Relaxed structures: TaN

Shear strain was applied to TaN between [1-100] and [11-20]. The strain is the decrease of the right angle between them, in hundredths of a radian. Only the atoms relaxed in the strained cells.

TaN (P-62m), +1.2% shear strain between [1-100] and [11-20], relaxed in r2SCAN (VASP):
{"group": "Pm", "cell": {"a": 5.183, "b": 2.913, "c": 5.21, "beta": 119.48}, "sites": [["N", "1a", 0.0005, 0, 0.3924], ["N", "1a", 0.3927, 0, 0.0003], ["N", "1a", 0.6083, 0, 0.6081], ["Ta", "1a", 0.999, 0, 0.9995], ["Ta", "1b", 0.333, 0.5, 0.6669], ["Ta", "1b", 0.6664, 0.5, 0.3328]]}

TaN (P-62m), +1.2% shear strain between [1-100] and [11-20], relaxed in PBEsol (VASP):
{"group": "Pm", "cell": {"a": 5.157, "b": 2.898, "c": 5.184, "beta": 119.48}, "sites": [["N", "1a", 0.0006, 0, 0.3936], ["N", "1a", 0.3939, 0, 0.0003], ["N", "1a", 0.6072, 0, 0.6069], ["Ta", "1a", 0.999, 0, 0.9995], ["Ta", "1b", 0.333, 0.5, 0.6669], ["Ta", "1b", 0.6663, 0.5, 0.3327]]}

TaN (P-62m), +2.4% shear strain between [1-100] and [11-20], relaxed in r2SCAN (VASP):
{"group": "Pm", "cell": {"a": 5.156, "b": 2.913, "c": 5.21, "beta": 118.97}, "sites": [["N", "1a", 0.0011, 0, 0.3926], ["N", "1a", 0.3933, 0, 0.0006], ["N", "1a", 0.6088, 0, 0.6083], ["Ta", "1a", 0.998, 0, 0.999], ["Ta", "1b", 0.3327, 0.5, 0.6671], ["Ta", "1b", 0.6661, 0.5, 0.3323]]}

TaN (P-62m), +2.4% shear strain between [1-100] and [11-20], relaxed in PBEsol (VASP):
{"group": "Pm", "cell": {"a": 5.13, "b": 2.898, "c": 5.184, "beta": 118.97}, "sites": [["N", "1a", 0.0012, 0, 0.3938], ["N", "1a", 0.3945, 0, 0.0006], ["N", "1a", 0.6077, 0, 0.6072], ["Ta", "1a", 0.9979, 0, 0.999], ["Ta", "1b", 0.3326, 0.5, 0.6672], ["Ta", "1b", 0.666, 0.5, 0.3322]]}

TaN (P-62m), +3.6% shear strain between [1-100] and [11-20], relaxed in r2SCAN (VASP):
{"group": "Pm", "cell": {"a": 5.129, "b": 2.913, "c": 5.211, "beta": 118.44}, "sites": [["N", "1a", 0.0016, 0, 0.3928], ["N", "1a", 0.3939, 0, 0.0009], ["N", "1a", 0.6093, 0, 0.6086], ["Ta", "1a", 0.997, 0, 0.9986], ["Ta", "1b", 0.3323, 0.5, 0.6673], ["Ta", "1b", 0.6658, 0.5, 0.3318]]}

TaN (P-62m), +3.6% shear strain between [1-100] and [11-20], relaxed in PBEsol (VASP):
{"group": "Pm", "cell": {"a": 5.103, "b": 2.898, "c": 5.185, "beta": 118.44}, "sites": [["N", "1a", 0.0018, 0, 0.394], ["N", "1a", 0.3952, 0, 0.001], ["N", "1a", 0.6082, 0, 0.6074], ["Ta", "1a", 0.9969, 0, 0.9985], ["Ta", "1b", 0.3322, 0.5, 0.6675], ["Ta", "1b", 0.6658, 0.5, 0.3316]]}
